Relaxed structures: CsKCd2P2

Films of CsKCd2P2 with (11-20) faces were cut to different thicknesses. Each has the bulk's composition, and bare surfaces. Indices refer to the conventional cell of the ordered crystal (P-3m1). The in-plane lattice was held at the bulk's, and all atoms relaxed.

CsKCd2P2 (P-3m1), relaxed in HSE06 (VASP):
{"group": "P-3m1", "cell": {"a": 4.422, "c": 10.826}, "sites": [["Cd", "2d", "1/3", "2/3", 0.7305], ["Cs", "1a", 0, 0, 0], ["K", "1b", 0, 0, 0.5], ["P", "2d", "1/3", "2/3", 0.2667]]}

The (11-20) surface of CsKCd2P2 (P-3m1), 4.4 Å film, relaxed in HSE06 (VASP):
12
Lattice="10.8266 0 0 0 7.6597 0 0 0 15.1896" pbc="T T F"
Cs 0 3.83 4.134
K 5.413 3.83 5.999
P 8.372 2.769 6.129
P 2.455 4.891 6.129
Cd 8.625 0.814 7.528
Cd 2.201 6.845 7.528
Cd 2.201 3.015 7.661
Cd 8.625 4.644 7.661
P 2.455 1.061 9.06
P 8.372 6.599 9.06
K 5.413 0 9.19
Cs 0 0 11.056

The (11-20) surface of CsKCd2P2 (P-3m1), 4.4 Å film, relaxed in PBEsol (VASP):
12
Lattice="10.6116 0 0 0 7.585 0 0 0 15.1896" pbc="T T F"
Cs 0 3.792 4.163
P 8.238 2.61 6.148
P 2.373 4.975 6.148
K 5.306 3.792 6.314
Cd 8.596 0.674 7.527
Cd 2.016 6.911 7.527
Cd 2.016 3.118 7.662
Cd 8.596 4.467 7.662
K 5.306 0 8.876
P 2.373 1.182 9.041
P 8.238 6.403 9.041
Cs 0 0 11.026

The (11-20) surface of CsKCd2P2 (P-3m1), 4.4 Å film, relaxed in r2SCAN (VASP):
12
Lattice="10.7378 0 0 0 7.6509 0 0 0 15.1896" pbc="T T F"
Cs 0 3.825 4.162
P 8.309 2.555 6.155
P 2.429 5.096 6.155
K 5.369 3.825 6.294
Cd 8.664 0.591 7.508
Cd 2.074 7.06 7.508
Cd 2.074 3.235 7.681
Cd 8.664 4.416 7.681
K 5.369 0 8.895
P 2.429 1.27 9.035
P 8.309 6.381 9.035
Cs 0 0 11.028

The (11-20) surface of CsKCd2P2 (P-3m1), 6.6 Å film, relaxed in HSE06 (VASP):
18
Lattice="10.8266 0 0 0 7.6597 0 0 0 17.3792" pbc="T T F"
Cs 0 3.83 5.95
P 7.96 1.637 6.305
P 2.866 6.023 6.305
K 5.413 3.83 6.393
Cd 2.879 0.681 6.951
Cd 7.948 6.978 6.951
Cs 0 0 8.69
K 5.413 0 8.69
P 2.891 2.502 8.69
Cd 7.997 2.451 8.69
Cd 2.829 5.209 8.69
P 7.936 5.158 8.69
Cd 2.879 0.681 10.428
Cd 7.948 6.978 10.428
K 5.413 3.83 10.986
P 7.96 1.637 11.074
P 2.866 6.023 11.074
Cs 0 3.83 11.429

The (11-20) surface of CsKCd2P2 (P-3m1), 6.6 Å film, relaxed in PBEsol (VASP):
18
Lattice="10.6116 0 0 0 7.585 0 0 0 17.3792" pbc="T T F"
Cs 0 3.792 6.088
P 7.79 1.574 6.315
P 2.821 6.011 6.315
K 5.306 3.792 6.437
Cd 2.82 0.732 6.974
Cd 7.792 6.853 6.974
Cs 0 0 8.69
K 5.306 0 8.69
Cd 7.828 2.363 8.69
P 2.79 2.56 8.69
P 7.821 5.024 8.69
Cd 2.784 5.222 8.69
Cd 2.82 0.732 10.405
Cd 7.792 6.853 10.405
K 5.306 3.792 10.942
P 7.79 1.574 11.064
P 2.821 6.011 11.064
Cs 0 3.792 11.291

The (11-20) surface of CsKCd2P2 (P-3m1), 6.6 Å film, relaxed in r2SCAN (VASP):
18
Lattice="10.7378 0 0 0 7.6509 0 0 0 17.3792" pbc="T T F"
Cs 0 3.825 5.993
P 7.868 1.572 6.308
P 2.869 6.079 6.308
K 5.369 3.825 6.4
Cd 2.868 0.741 6.96
Cd 7.87 6.91 6.96
Cs 0 0 8.69
K 5.369 0 8.69
Cd 7.912 2.395 8.69
P 2.862 2.569 8.69
P 7.876 5.082 8.69
Cd 2.826 5.256 8.69
Cd 2.868 0.741 10.419
Cd 7.87 6.91 10.419
K 5.369 3.825 10.979
P 7.868 1.572 11.071
P 2.869 6.079 11.071
Cs 0 3.825 11.386

The (11-20) surface of CsKCd2P2 (P-3m1), 8.8 Å film, relaxed in HSE06 (VASP):
24
Lattice="10.8266 0 0 0 7.6597 0 0 0 19.5688" pbc="T T F"
Cs 0 3.83 5.778
K 5.413 3.83 6.237
P 7.989 1.632 6.26
P 2.837 6.027 6.26
Cd 2.934 0.635 7.029
Cd 7.893 7.025 7.029
Cd 7.974 2.576 8.562
Cd 2.852 5.084 8.562
P 2.909 2.456 8.688
P 7.918 5.204 8.688
Cs 0 0 8.901
K 5.413 0 9.08
K 5.413 3.83 10.489
Cs 0 3.83 10.668
P 7.918 1.374 10.88
P 2.909 6.286 10.88
Cd 2.852 1.254 11.007
Cd 7.974 6.406 11.007
Cd 7.893 3.195 12.54
Cd 2.934 4.465 12.54
K 5.413 0 13.331
P 2.837 2.198 13.309
P 7.989 5.462 13.309
Cs 0 0 13.791

The (11-20) surface of CsKCd2P2 (P-3m1), 8.8 Å film, relaxed in PBEsol (VASP):
24
Lattice="10.6116 0 0 0 7.585 0 0 0 19.5688" pbc="T T F"
Cs 0 3.792 5.937
P 7.819 1.59 6.293
K 5.306 3.792 6.317
P 2.793 5.995 6.293
Cd 2.87 0.667 7.051
Cd 7.742 6.918 7.051
Cd 7.814 2.491 8.594
Cd 2.797 5.094 8.594
P 2.829 2.489 8.685
P 7.783 5.096 8.685
Cs 0 0 8.922
K 5.306 0 9.07
K 5.306 3.792 10.498
Cs 0 3.792 10.647
P 7.783 1.303 10.884
P 2.829 6.282 10.884
Cd 2.797 1.301 10.975
Cd 7.814 6.284 10.975
Cd 7.742 3.125 12.518
Cd 2.87 4.46 12.518
K 5.306 0 13.252
P 2.793 2.202 13.276
P 7.819 5.383 13.276
Cs 0 0 13.631

The (11-20) surface of CsKCd2P2 (P-3m1), 8.8 Å film, relaxed in r2SCAN (VASP):
24
Lattice="10.7378 0 0 0 7.6509 0 0 0 19.5688" pbc="T T F"
Cs 0 3.825 5.827
P 7.902 1.584 6.28
K 5.369 3.825 6.273
P 2.835 6.067 6.28
Cd 2.914 0.686 7.026
Cd 7.824 6.965 7.026
Cd 7.892 2.524 8.581
Cd 2.846 5.127 8.581
P 2.897 2.506 8.677
P 7.84 5.145 8.677
Cs 0 0 8.9
K 5.369 0 9.039
K 5.369 3.825 10.53
Cs 0 3.825 10.669
P 7.84 1.32 10.892
P 2.897 6.331 10.892
Cd 2.846 1.301 10.988
Cd 7.892 6.349 10.988
Cd 7.824 3.14 12.542
Cd 2.914 4.511 12.542
K 5.369 0 13.296
P 2.835 2.242 13.289
P 7.902 5.409 13.289
Cs 0 0 13.742
